Relaxed structures: Cu2O

Shear strain was applied to Cu2O between [110] and [001]. The strain is the decrease of the right angle between them, in hundredths of a radian. Only the atoms relaxed in the strained cells.

Cu2O (Pn-3m), relaxed in SOGGA (VASP):
{"group": "Pn-3m", "origin": 2, "cell": {"a": 4.219}, "sites": [["Cu", "4c", 0, 0, 0.5], ["O", "2a", 0.25, 0.25, 0.25]]}

Cu2O (Pn-3m), +1.5% shear strain between [110] and [001], relaxed in HSE06 (our DFT code):
{"group": "C2/m", "cell": {"a": 6.055, "b": 6.055, "c": 4.281, "beta": 90.86}, "sites": [["Cu", "2c", 0, 0, 0.5], ["Cu", "2d", 0, 0.5, 0.5], ["Cu", "4e", 0.25, 0.25, 0], ["O", "4i", 0.2477, 0, 0.25]]}

Cu2O (Pn-3m), +1.5% shear strain between [110] and [001], relaxed in PBEsol (our DFT code):
{"group": "C2/m", "cell": {"a": 5.972, "b": 5.971, "c": 4.223, "beta": 90.86}, "sites": [["Cu", "2c", 0, 0, 0.5], ["Cu", "2d", 0, 0.5, 0.5], ["Cu", "4e", 0.25, 0.25, 0], ["O", "4i", 0.2475, 0, 0.25]]}

Cu2O (Pn-3m), +1.5% shear strain between [110] and [001], relaxed in r2SCAN (our DFT code):
{"group": "C2/m", "cell": {"a": 6.005, "b": 6.004, "c": 4.246, "beta": 90.86}, "sites": [["Cu", "2c", 0, 0, 0.5], ["Cu", "2d", 0, 0.5, 0.5], ["Cu", "4e", 0.25, 0.25, 0], ["O", "4i", 0.2475, 0, 0.25]]}

Cu2O (Pn-3m), +1.5% shear strain between [110] and [001], relaxed in SOGGA (VASP):
{"group": "C2/m", "cell": {"a": 5.967, "b": 5.967, "c": 4.219, "beta": 90.86}, "sites": [["Cu", "2c", 0, 0, 0.5], ["Cu", "2d", 0, 0.5, 0.5], ["Cu", "4e", 0.25, 0.25, 0], ["O", "4i", 0.2474, 0, 0.25]]}

Cu2O (Pn-3m), +1.5% shear strain between [110] and [001], relaxed in r2SCAN+D3(BJ)-ATM (our DFT code):
{"group": "C2/m", "cell": {"a": 5.984, "b": 5.984, "c": 4.232, "beta": 90.86}, "sites": [["Cu", "2c", 0, 0, 0.5], ["Cu", "2d", 0, 0.5, 0.5], ["Cu", "4e", 0.25, 0.25, 0], ["O", "4i", 0.2475, 0, 0.25]]}

Cu2O (Pn-3m), +1.5% shear strain between [110] and [001], relaxed in LDA (SIESTA):
{"group": "C2/m", "cell": {"a": 5.914, "b": 5.914, "c": 4.182, "beta": 90.86}, "sites": [["Cu", "2c", 0, 0, 0.5], ["Cu", "2d", 0, 0.5, 0.5], ["Cu", "4e", 0.25, 0.25, 0], ["O", "4i", 0.2473, 0, 0.25]]}

Cu2O (Pn-3m), +3% shear strain between [110] and [001], relaxed in HSE06 (our DFT code):
{"group": "C2/m", "cell": {"a": 6.055, "b": 6.055, "c": 4.282, "beta": 91.72}, "sites": [["Cu", "2a", 0, 0, 0], ["Cu", "2b", 0, 0.5, 0], ["Cu", "4f", 0.25, 0.25, 0.5], ["O", "4i", 0.2453, 0.5, 0.7499]]}

Cu2O (Pn-3m), +3% shear strain between [110] and [001], relaxed in PBEsol (our DFT code):
{"group": "C2/m", "cell": {"a": 5.972, "b": 5.971, "c": 4.223, "beta": 91.72}, "sites": [["Cu", "2a", 0, 0, 0], ["Cu", "2b", 0, 0.5, 0], ["Cu", "4f", 0.25, 0.25, 0.5], ["O", "4i", 0.245, 0.5, 0.7498]]}

Cu2O (Pn-3m), +3% shear strain between [110] and [001], relaxed in SOGGA (VASP):
{"group": "C2/m", "cell": {"a": 5.967, "b": 5.967, "c": 4.22, "beta": 91.72}, "sites": [["Cu", "2a", 0, 0, 0], ["Cu", "2b", 0, 0.5, 0], ["Cu", "4f", 0.25, 0.25, 0.5], ["O", "4i", 0.2449, 0.5, 0.7498]]}

Cu2O (Pn-3m), +3% shear strain between [110] and [001], relaxed in r2SCAN+D3(BJ)-ATM (our DFT code):
{"group": "C2/m", "cell": {"a": 5.985, "b": 5.984, "c": 4.232, "beta": 91.72}, "sites": [["Cu", "2a", 0, 0, 0], ["Cu", "2b", 0, 0.5, 0], ["Cu", "4f", 0.25, 0.25, 0.5], ["O", "4i", 0.245, 0.5, 0.7498]]}

Cu2O (Pn-3m), +3% shear strain between [110] and [001], relaxed in LDA (SIESTA):
{"group": "C2/m", "cell": {"a": 5.915, "b": 5.914, "c": 4.182, "beta": 91.72}, "sites": [["Cu", "2a", 0, 0, 0], ["Cu", "2b", 0, 0.5, 0], ["Cu", "4f", 0.25, 0.25, 0.5], ["O", "4i", 0.2446, 0.5, 0.7498]]}

Cu2O (Pn-3m), +4.5% shear strain between [110] and [001], relaxed in LDA (VASP):
{"group": "C2/m", "cell": {"a": 5.915, "b": 5.914, "c": 4.183, "beta": 92.58}, "sites": [["Cu", "2a", 0, 0, 0], ["Cu", "2b", 0, 0.5, 0], ["Cu", "4f", 0.25, 0.25, 0.5], ["O", "4i", 0.2424, 0.5, 0.7496]]}

Cu2O (Pn-3m), +4.5% shear strain between [110] and [001], relaxed in SOGGA (VASP):
{"group": "C2/m", "cell": {"a": 5.968, "b": 5.967, "c": 4.22, "beta": 92.58}, "sites": [["Cu", "2a", 0, 0, 0], ["Cu", "2b", 0, 0.5, 0], ["Cu", "4f", 0.25, 0.25, 0.5], ["O", "4i", 0.2423, 0.5, 0.7496]]}

Cu2O (Pn-3m), +4.5% shear strain between [110] and [001], relaxed in r2SCAN+D3(BJ)-ATM (our DFT code):
{"group": "C2/m", "cell": {"a": 5.986, "b": 5.984, "c": 4.233, "beta": 92.58}, "sites": [["Cu", "2a", 0, 0, 0], ["Cu", "2b", 0, 0.5, 0], ["Cu", "4f", 0.25, 0.25, 0.5], ["O", "4i", 0.2426, 0.5, 0.7496]]}
